NbWCo3 (Cc)

This crystal was derived from Ta2Co3 (Fdd2) by replacing 50% of the Ta by W in an ordered pattern, then replacing Ta by Nb.

The geometry is from PBEsol (420 eV cutoff) under symmetry constraints. Single-point runs followed with the hybrid HSE06. Values from the machine-learned potential PET-OMat-S and r2SCAN follow a separate relaxation.

Computing times, on virtual CPUs of a shared AMD EPYC server
Method | k-points | One run
PBEsol | 7×7×7 | 1.9 min on 1 CPU
r2SCAN | 7×7×7 | 1.8 min on 1 CPU
HISS | 7×7×7 | 1.9 min on 8 CPUs
HSE06 | 7×7×7 | 1.9 min on 8 CPUs
PET-OMat-S | n/a | under 1 s on 1 CPU
One run is the wall time to compute the 10-atom cell from scratch, at fixed geometry with those k-points, plus any analysis of its bands, orbitals and charges, which differs between methods.

The properties listed below are for a state with no moment on Co. HSE06 tends to make a metal's bands too wide and its moments too large, so a GGA is often nearer to measurement. The density of states is a broadened average over interpolated bands, and can be 20% or more from the value at the Fermi level itself.

Property | PBEsol | HSE06 | PET-OMat-S | r2SCAN
Formation energy (eV/atom) | −0.070 | n/a | −0.016 | 0.115
Volume per atom (Å³) | 12.60 | n/a | 13.09 | 12.76
Bulk modulus (GPa) | n/a | n/a | 229 | n/a
Density of states at E_F (states/eV per atom) | 0.84 | 0.48 | n/a | 0.75

It has no band gap in PBEsol. It has none in HISS or HSE06 either.

At 0 K, PET-OMat-S finds no imaginary vibration in a supercell of 80 atoms.

data_NbWCo3
_symmetry_space_group_name_H-M 'Cc'
_symmetry_Int_Tables_number 9
_cell_length_a 5.24
_cell_length_b 8.2
_cell_length_c 6.419
_cell_angle_alpha 90
_cell_angle_beta 113.95
_cell_angle_gamma 90
loop_
_atom_site_label
_atom_site_fract_x
_atom_site_fract_y
_atom_site_fract_z
Co1 0.2638 0.3744 0.4981
Co2 0.0076 0.5729 0.2139
Co3 0.2929 0.1818 0.7904
Nb1 0.0804 0.0501 0.4013
W1 0.1684 0.301 0.0965